Relaxed structures: TaO2

Biaxial strain was applied to TaO2 in the (110) plane. Positive strain is tensile. The atoms and the rest of the lattice relaxed, so that the only stress is the imposed one.

TaO2 (P42/mnm), unstable to distortion according to a learned potential, relaxed in r2SCAN (VASP):
{"group": "P4_2/mnm", "cell": {"a": 4.974, "c": 2.852}, "sites": [["O", "4f", 0.2155, 0.7845, 0.5], ["Ta", "2a", 0, 0, 0]]}

TaO2 (P42/mnm), unstable to distortion according to a learned potential, relaxed in r2SCAN-L (VASP):
{"group": "P4_2/mnm", "cell": {"a": 4.986, "c": 2.856}, "sites": [["O", "4f", 0.2157, 0.7843, 0.5], ["Ta", "2a", 0, 0, 0]]}

TaO2 (P42/mnm), -1.2% biaxial strain in the (110) plane, relaxed in r2SCAN (VASP):
{"group": "Cmmm", "cell": {"a": 6.95, "b": 7.065, "c": 2.818}, "sites": [["O", "4h", 0.2158, 0, 0.5], ["O", "4i", 0, 0.2836, 0], ["Ta", "2a", 0, 0, 0], ["Ta", "2c", 0, 0.5, 0.5]]}

TaO2 (P42/mnm), -1.2% biaxial strain in the (110) plane, relaxed in PBEsol (GPAW):
{"group": "Cmmm", "cell": {"a": 6.921, "b": 7.04, "c": 2.826}, "sites": [["O", "4h", 0.2134, 0, 0.5], ["O", "4i", 0, 0.2856, 0], ["Ta", "2a", 0, 0, 0], ["Ta", "2c", 0, 0.5, 0.5]]}

TaO2 (P42/mnm), -1.2% biaxial strain in the (110) plane, relaxed in r2SCAN-L (VASP):
{"group": "Cmmm", "cell": {"a": 6.966, "b": 7.081, "c": 2.822}, "sites": [["O", "4h", 0.216, 0, 0.5], ["O", "4i", 0, 0.2834, 0], ["Ta", "2a", 0, 0, 0], ["Ta", "2c", 0, 0.5, 0.5]]}

TaO2 (P42/mnm), -2.4% biaxial strain in the (110) plane, relaxed in r2SCAN (VASP):
{"group": "Cmmm", "cell": {"a": 6.866, "b": 7.094, "c": 2.784}, "sites": [["O", "4h", 0.2161, 0, 0.5], ["O", "4i", 0, 0.2828, 0], ["Ta", "2a", 0, 0, 0], ["Ta", "2c", 0, 0.5, 0.5]]}

TaO2 (P42/mnm), -2.4% biaxial strain in the (110) plane, relaxed in PBEsol (GPAW):
{"group": "Cmmm", "cell": {"a": 6.837, "b": 7.074, "c": 2.792}, "sites": [["O", "4h", 0.2138, 0, 0.5], ["O", "4i", 0, 0.2841, 0], ["Ta", "2a", 0, 0, 0], ["Ta", "2c", 0, 0.5, 0.5]]}

TaO2 (P42/mnm), -2.4% biaxial strain in the (110) plane, relaxed in r2SCAN-L (VASP):
{"group": "Cmmm", "cell": {"a": 6.882, "b": 7.109, "c": 2.788}, "sites": [["O", "4h", 0.2162, 0, 0.5], ["O", "4i", 0, 0.2825, 0], ["Ta", "2a", 0, 0, 0], ["Ta", "2c", 0, 0.5, 0.5]]}

TaO2 (P42/mnm), -3.6% biaxial strain in the (110) plane, relaxed in r2SCAN (VASP):
{"group": "Cmmm", "cell": {"a": 6.781, "b": 7.122, "c": 2.75}, "sites": [["O", "4h", 0.2163, 0, 0.5], ["O", "4i", 0, 0.282, 0], ["Ta", "2a", 0, 0, 0], ["Ta", "2c", 0, 0.5, 0.5]]}

TaO2 (P42/mnm), -3.6% biaxial strain in the (110) plane, relaxed in PBEsol (GPAW):
{"group": "Cmmm", "cell": {"a": 6.753, "b": 7.105, "c": 2.758}, "sites": [["O", "4h", 0.2142, 0, 0.5], ["O", "4i", 0, 0.2828, 0], ["Ta", "2a", 0, 0, 0], ["Ta", "2c", 0, 0.5, 0.5]]}

TaO2 (P42/mnm), -3.6% biaxial strain in the (110) plane, relaxed in r2SCAN-L (VASP):
{"group": "Cmmm", "cell": {"a": 6.797, "b": 7.137, "c": 2.754}, "sites": [["O", "4h", 0.2163, 0, 0.5], ["O", "4i", 0, 0.2818, 0], ["Ta", "2a", 0, 0, 0], ["Ta", "2c", 0, 0.5, 0.5]]}

TaO2 (P42/mnm), -3.6% biaxial strain in the (110) plane, other dimensions held, relaxed in r2SCAN (VASP):
{"group": "Cmmm", "cell": {"a": 6.781, "b": 7.034, "c": 2.75}, "sites": [["O", "4h", 0.2164, 0, 0.5], ["O", "4i", 0, 0.2822, 0], ["Ta", "2a", 0, 0, 0], ["Ta", "2c", 0, 0.5, 0.5]]}

TaO2 (P42/mnm), -3.6% biaxial strain in the (110) plane, other dimensions held, relaxed in PBEsol (GPAW):
{"group": "Cmmm", "cell": {"a": 6.753, "b": 7.005, "c": 2.758}, "sites": [["O", "4h", 0.2143, 0, 0.5], ["O", "4i", 0, 0.2833, 0], ["Ta", "2a", 0, 0, 0], ["Ta", "2c", 0, 0.5, 0.5]]}

TaO2 (P42/mnm), -3.6% biaxial strain in the (110) plane, other dimensions held, relaxed in r2SCAN-L (VASP):
{"group": "Cmmm", "cell": {"a": 6.797, "b": 7.051, "c": 2.754}, "sites": [["O", "4h", 0.2164, 0, 0.5], ["O", "4i", 0, 0.282, 0], ["Ta", "2a", 0, 0, 0], ["Ta", "2c", 0, 0.5, 0.5]]}
